Computed properties of Fe4Sb4Se3S (P1)

Fe4Sb4Se3S was modelled from FeSbSe (P21/c) by replacing 25% of the Se by S in an ordered pattern.

Structure relaxed by HSE06 in the program VASP. Also run on that structure: MS-PBEl (VASP). Relaxed separately: r2SCAN (VASP) and the machine-learned potential MACE-MPA-0.

Computing times, on virtual CPUs of a shared AMD EPYC server
Method | k-points | One run
HSE06 (VASP) | 2×2×2 | 4.6 min on 16 CPUs
r2SCAN (VASP) | 5×4×5 | 8.7 min on 4 CPUs
MS-PBEl (VASP) | 5×4×5 | 7.5 min on 2 CPUs
MACE-MPA-0 | n/a | under 1 s on 1 CPU
One run is the wall time to compute the 12-atom cell from scratch, at fixed geometry with those k-points, plus any analysis of its bands, orbitals and charges, which differs between methods. Semilocal runs correct the energies, forces and stresses of HSE06 (VASP) for a coarse k-mesh, and a single run's time leaves them out.

The properties listed below are for a state with no moment on Fe. Spin-orbit coupling is left out of the properties listed below, though the crystal holds Sb. The formation energy's elemental references include the S8 molecule. MS-PBEl is a meta-GGA “made simple”, meant for molecules on metals. MS-PBEl typically makes a semiconductor's gap 0.7 eV too narrow. The HSE06 k-mesh is coarse, which can put its gap about 0.1 eV off.

Triclinic, P1 (No. 1), with a = 6.056 Å, b = 6.100 Å, c = 6.100 Å, α = 66.5°, β = 89.7°, γ = 89.7°
Fe (0.488, 0.308, 0.208), (0.506, 0.701, 0.799), (0.991, 0.201, 0.793), (0.017, 0.796, 0.206)
S (0.368, 0.673, 0.145)
Se (0.635, 0.326, 0.855), (0.865, 0.826, 0.851), (0.136, 0.175, 0.148)
Sb (0.864, 0.374, 0.356), (0.138, 0.625, 0.643), (0.363, 0.126, 0.646), (0.630, 0.870, 0.350)

Property | HSE06 | r2SCAN | MACE-MPA-0 | MS-PBEl
Band gap (eV) | 1.22 | 0.73 | n/a | 0.80
Formation energy (eV/atom) | 0.014 | −0.173 | −0.280 | n/a
Volume per atom (Å³) | 17.22 | 17.59 | 17.68 | n/a
Bulk modulus (GPa) | n/a | n/a | 114 | n/a

In HSE06 the gap is indirect; the conduction edge is mainly Fe d. PBEsol in the program VASP disagrees on the formation energy, giving −0.402 eV/atom.

At 0 K, MACE-MPA-0 finds no imaginary vibration at the zone centre. Its HSE06 energy of mixing from FeSbSe and FeSbS in the P21/c structure is +7 meV/atom.